Relaxed structures: Na3FeF6

One point defect at a time was put into Na3FeF6: F vacancy (site 1 of 3); Fe vacancy; H interstitial. The perfect cell has 40 atoms. Its lattice was held, and the atoms relaxed.

A neutral F vacancy (site 1 of 3) in Na3FeF6 (P21/c), 40-atom cell, spin-polarized, relaxed in r2SCAN:
39
Lattice="-5.452 -5.7238 0.0109 -5.452 5.7238 0.0109 0.0736 0 -7.8937" pbc="T T T"
Na -6.656 -2.842 -7.87
Na -9.574 0.017 -7.765
F -7.408 0.667 -7.765
F -2.048 0.706 -7.741
F -5.681 -1.067 -6.605
F -5.823 4.56 -6.557
F -5.291 -4.219 -6.445
Na -3.956 -2.535 -5.916
Fe -6.848 0.293 -5.912
Fe -1.355 0.409 -5.94
Na -4.07 3.353 -5.798
F -7.097 2.177 -5.624
F -2.956 -0.604 -5.518
F -8.564 -0.43 -5.443
F -2.297 2.042 -5.337
F -6.073 -0.038 -4.134
F -0.74 0.033 -4.121
F -4.679 -2.901 -3.85
Na -3.885 0.64 -3.853
Na -6.823 3.574 -3.82
Na -6.838 -2.236 -3.718
Na -9.536 0.593 -3.673
F -4.727 2.757 -3.735
F -8.538 -1.028 -2.522
F -3.146 -0.953 -2.467
F -7.92 2.098 -2.526
F -2.531 2.072 -2.346
Fe -4.061 -2.632 -2.016
Na -6.773 0.301 -1.967
Na -1.357 0.291 -1.917
Fe -4.081 3.137 -1.891
F -5.689 -1.628 -1.605
F -5.699 4.158 -1.598
F -4.937 -4.308 -1.526
F -5.039 1.564 -1.169
F -3.462 -2.351 -0.179
Na -4.131 -0.21 -0.158
F -3.459 3.542 -0.067
Na -6.768 2.876 -0.036

A neutral F vacancy (site 1 of 3) in Na3FeF6 (P21/c), 40-atom cell, spin-polarized, relaxed in PBEsol:
39
Lattice="-5.4936 -5.7512 0 -5.4936 5.7512 0 0.0583 0 -7.9568" pbc="T T T"
Na -9.695 0.058 -7.817
F -7.529 0.716 -7.794
F -2.14 0.678 -7.758
F -5.76 -1.063 -6.778
F -5.86 4.647 -6.616
F -5.44 -4.179 -6.525
Na -4.19 -2.458 -5.998
Fe -6.872 0.269 -6.003
Fe -1.414 0.413 -5.964
F -6.503 2.112 -5.784
Na -4.174 3.351 -5.836
F -2.927 -0.735 -5.48
F -8.609 -0.364 -5.516
F -2.421 1.99 -5.309
F -6.145 -0.134 -4.233
F -0.751 0.05 -4.149
F -4.73 -2.924 -3.894
Na -3.946 0.637 -3.915
Na -6.856 3.592 -3.91
Na -6.918 -2.308 -3.712
Na -9.632 0.576 -3.697
F -4.731 2.797 -3.706
F -8.001 2.102 -2.652
F -8.606 -1.03 -2.53
F -3.196 -0.945 -2.476
F -2.544 2.1 -2.255
Fe -4.089 -2.649 -2.054
Na -6.855 0.315 -1.985
Na -1.383 0.282 -1.918
Fe -4.126 3.17 -1.873
F -5.724 -1.621 -1.648
F -5.745 4.2 -1.604
F -4.988 -4.312 -1.546
F -5.115 1.589 -1.198
Na -4.174 -0.212 -0.286
F -3.485 -2.383 -0.199
Na -6.834 -2.898 -0.098
Na -6.788 2.932 -0.021
F -3.514 3.576 -0.05

A neutral Fe vacancy in Na3FeF6 (P21/c), 40-atom cell, spin-polarized, relaxed in r2SCAN:
39
Lattice="-5.452 -5.7238 0.0109 -5.452 5.7238 0.0109 0.0736 0 -7.8937" pbc="T T T"
F -3.464 3.496 -7.842
Na -3.991 0.029 -7.665
F -1.808 0.699 -7.626
F -7.505 0.63 -7.469
F -5.84 -1.171 -6.654
F -5.334 1.411 -6.416
F -5.996 4.54 -6.437
F -5.079 -4.489 -6.164
Na -4.034 -2.531 -5.912
Fe -6.76 0.331 -5.907
Fe -1.308 0.331 -5.918
Na -4.034 3.193 -5.912
F -2.989 -0.574 -5.66
F -8.186 -0.749 -5.397
F -2.072 1.845 -5.387
F -7.68 1.832 -5.159
F -6.014 0.031 -4.344
F -0.808 -0.037 -4.209
Na -9.528 0.633 -4.148
F -4.604 2.89 -3.982
F -4.556 -2.954 -3.659
Na -8.004 -2.097 -3.555
Na -6.601 3.483 -3.543
Na -3.939 0.981 -3.291
F -3.122 -1.006 -2.651
F -8.625 -0.366 -2.526
F -2.293 2.083 -2.267
F -8.021 2.269 -2.139
Fe -4.071 -2.531 -1.965
Na -6.797 0.331 -1.96
Na -1.345 0.331 -1.971
F -5.572 -1.607 -1.781
F -5.848 4.302 -1.664
F -4.968 1.028 -1.394
F -5.019 -4.056 -1.28
Na -9.655 -0.32 -0.628
Na -6.993 -2.821 -0.376
Na -5.589 2.759 -0.365
F -3.586 -2.109 -0.271

A neutral Fe vacancy in Na3FeF6 (P21/c), 40-atom cell, spin-polarized, relaxed in PBEsol:
39
Lattice="-5.4936 -5.7512 0 -5.4936 5.7512 0 0.0583 0 -7.9568" pbc="T T T"
F -3.497 3.534 -7.903
Na -4.032 0.048 -7.733
F -1.833 0.722 -7.676
F -7.581 0.611 -7.525
F -5.895 -1.157 -6.703
F -5.399 1.435 -6.501
F -6.049 4.592 -6.518
F -5.143 -4.495 -6.207
Na -4.076 -2.543 -5.968
Fe -6.823 0.332 -5.968
Fe -1.33 0.332 -5.968
Na -4.076 3.208 -5.968
F -3.009 -0.591 -5.729
F -8.248 -0.77 -5.434
F -2.104 1.824 -5.418
F -7.751 1.822 -5.232
F -6.065 0.054 -4.411
F -0.826 -0.057 -4.259
Na -9.615 0.616 -4.202
F -4.656 2.882 -4.033
F -4.559 -2.977 -3.68
Na -8.119 -2.101 -3.566
Na -6.649 3.496 -3.572
Na -3.975 0.972 -3.325
F -3.145 -1.012 -2.678
F -8.695 -0.347 -2.558
F -2.331 2.085 -2.287
F -8.083 2.291 -2.145
Fe -4.106 -2.543 -1.989
Na -6.852 0.332 -1.989
Na -1.359 0.332 -1.989
F -5.622 -1.626 -1.833
F -5.88 4.331 -1.692
F -5.01 1.012 -1.42
F -5.066 -4.074 -1.3
Na -9.73 -0.307 -0.653
Na -7.056 -2.831 -0.406
Na -5.585 2.766 -0.413
F -3.653 -2.11 -0.299

A neutral H interstitial in Na3FeF6 (P21/c), 40-atom cell, spin-polarized, relaxed in r2SCAN:
41
Lattice="-5.452 -5.7238 0.0109 -5.452 5.7238 0.0109 0.0736 0 -7.8937" pbc="T T T"
Na -9.586 -0.1 -7.806
F -1.978 0.682 -7.769
Na -6.76 -2.863 -7.71
Na -4.12 -0.017 -7.699
F -7.443 0.664 -7.657
F -5.805 4.47 -6.538
F -5.192 -4.313 -6.448
F -5.811 -1.244 -6.439
F -5.197 1.399 -6.284
Na -3.968 -2.552 -5.994
Fe -1.301 0.335 -5.968
Na -4.05 3.241 -5.892
Fe -6.779 0.345 -5.835
F -2.935 -0.627 -5.553
F -8.357 -0.686 -5.396
F -2.202 2.005 -5.424
F -7.707 1.945 -5.232
F -0.675 0.01 -4.154
Na -3.949 0.823 -4.145
F -6.082 -0.006 -4.038
Na -6.93 -2.169 -3.88
F -4.627 -2.569 -3.848
Na -9.397 0.644 -3.798
F -4.709 2.878 -3.799
Na -6.83 3.489 -3.815
H -3.986 -1.694 -3.484
F -3.299 -0.998 -2.883
F -8.528 -1.009 -2.491
F -2.529 2.076 -2.481
F -7.945 2.097 -2.343
Na -1.449 0.225 -1.985
Fe -4.075 3.125 -1.97
Na -6.745 0.227 -1.879
F -4.968 -4.51 -1.585
Fe -4.068 -2.814 -1.607
F -5.725 4.094 -1.629
F -5.622 -1.707 -1.378
F -4.974 1.499 -1.351
F -3.188 -2.081 -0.067
F -3.493 3.481 -0.141
Na -6.57 2.764 0.006

A neutral H interstitial in Na3FeF6 (P21/c), 40-atom cell, spin-polarized, relaxed in PBEsol:
41
Lattice="-5.4936 -5.7512 0 -5.4936 5.7512 0 0.0583 0 -7.9568" pbc="T T T"
Na -6.55 2.796 -7.939
Na -6.835 -2.883 -7.79
Na -9.643 -0.089 -7.821
Na -4.152 0.012 -7.764
F -1.987 0.663 -7.809
F -7.489 0.68 -7.743
F -5.86 4.483 -6.569
F -5.241 -4.346 -6.454
F -5.856 -1.244 -6.531
F -5.244 1.408 -6.339
Na -4.011 -2.57 -6.054
Fe -1.324 0.336 -5.994
Fe -6.829 0.342 -5.913
Na -4.088 3.249 -5.949
F -2.96 -0.647 -5.598
F -8.419 -0.698 -5.496
F -2.246 2.008 -5.462
F -7.775 1.939 -5.303
F -0.695 0.028 -4.172
Na -3.996 0.821 -4.185
F -6.15 -0.017 -4.1
F -4.692 -2.587 -3.891
Na -7.024 -2.183 -3.942
Na -9.466 0.618 -3.911
Na -6.865 3.499 -3.894
F -4.736 2.892 -3.834
H -4.043 -1.713 -3.535
F -3.346 -1.028 -2.908
F -8.61 -1.005 -2.54
F -2.554 2.095 -2.482
F -8.065 2.11 -2.425
Na -1.435 0.248 -1.988
Fe -4.115 3.149 -1.992
Na -6.807 0.24 -1.92
Fe -4.103 -2.807 -1.66
F -5.781 4.109 -1.662
F -5.006 -4.471 -1.491
F -5.648 -1.719 -1.421
F -5.021 1.516 -1.375
F -3.525 3.506 -0.157
F -3.243 -2.129 -0.103
